Computed properties of Mg2SbBr (P-6m2)

This crystal was built from Zn2AsBr (P3m1; itself made from CdS by substitution) by replacing As by Sb, then replacing Zn by Mg.

Method
Structure relaxed by PBEsol in the program Quantum ESPRESSO. Also run on that structure: r2SCAN+rVV10 (VASP). Relaxed separately: the machine-learned potential PET-OMat-S.

Computing times, on virtual CPUs of a shared server
Method | k-points | One run
PBEsol (Quantum ESPRESSO) | 9×9×5 | 1.9 min on 1 CPU
r2SCAN+rVV10 (VASP) | 9×9×5 | not given
PET-OMat-S | n/a | under 1 s on 1 CPU
One run is the wall time to compute the 4-atom cell from scratch, at fixed geometry with those k-points, plus any analysis of its bands, orbitals and charges, which differs between methods.

The cell's proportions changed by 34% as it relaxed. The formation energy's elemental references include the Br2 molecule.

Structure
Hexagonal, P-6m2 (No. 187), with a = 4.893 Å, c = 5.687 Å
Mg 1a (0, 0, 0), 1f (2/3, 1/3, 1/2)
Sb 1b (0, 0, 1/2)
Br 1e (2/3, 1/3, 0)

Stability
At 0 K, PET-OMat-S finds no imaginary vibration in a supercell of 32 atoms.

Properties
Property | PBEsol | PET-OMat-S | r2SCAN+rVV10
Band gap (eV) | 0.20 | n/a | 0.61
Formation energy (eV/atom) | −0.691 | −0.682 | n/a
Volume per atom (Å³) | 29.48 | 30.65 | n/a
Bulk modulus (GPa) | n/a | 33 | n/a

The PBEsol gap is so narrow that the bands may be crossed or inverted. Local-orbital PBE in the program CP2K has no result, as it failed a test of convergence.